Crystal record: Cd8Hg2TeS3Se6 (Pm)

Cd8Hg2TeS3Se6 was modelled from Cd4HgS2Se3 (R3m; itself made from CdSe by substitution) by replacing 25% of the S by Te in an ordered pattern.

The geometry is from PBEsol (VASP, 450 eV cutoff) under symmetry constraints. Single-point runs followed with the hybrid HSE06 (VASP). Values from the machine-learned potential PET-OMAD-S+D3(BJ) follow a separate relaxation.

Computing times, on virtual CPUs of a shared AMD EPYC server
Method | k-points | One run
PBEsol (VASP) | 5×3×1 | 4.5 min on 2 CPUs
HSE06 (VASP) | 3×2×1 | 3.8 min on 16 CPUs
PET-OMAD-S+D3(BJ) | n/a | under 1 s on 1 CPU
One run is the wall time to compute the 20-atom cell from scratch, at fixed geometry with those k-points, plus any analysis of its bands, orbitals and charges, which differs between methods.

Spin-orbit coupling is left out of the properties listed below, though the crystal holds Hg and Te. The formation energy's elemental references include the S8 molecule.

Band gap (eV): PBEsol gives 0.00, HSE06 gives 0.88
Formation energy (eV/atom): PBEsol gives −0.470, PET-OMAD-S+D3(BJ) gives −0.432
Volume per atom (Å³): PBEsol gives 27.87, PET-OMAD-S+D3(BJ) gives 26.84

It has no band gap in PBEsol.

At 0 K, PET-OMAD-S+D3(BJ) finds a vibration that is very soft or unstable.

The crystal is monoclinic (Pm). Its primitive cell in fractional coordinates:
a, b, c = 4.283, 7.435, 17.682 Å; α, β, γ = 98.06°, 90°, 90°
Te 0 0.1492 0.4534
S 0.5 0.6528 0.4523
S 0 0.9489 0.8507
S 0.5 0.45 0.8459
Se 0.5 0.8479 0.0488
Se 0 0.3466 0.0393
Se 0 0.7422 0.2513
Se 0.5 0.2542 0.2462
Se 0.5 0.0462 0.6583
Se 0 0.5581 0.6541
Cd 0 0.9926 0.9952
Cd 0.5 0.5025 0.9907
Cd 0 0.7789 0.4018
Cd 0.5 0.3224 0.396
Cd 0 0.2056 0.6126
Cd 0.5 0.6987 0.598
Cd 0.5 0.1008 0.8093
Cd 0 0.6051 0.8054
Hg 0.5 0.9002 0.2021
Hg 0 0.397 0.1888

Hg has 4 Se at 2.62 to 2.68 Å.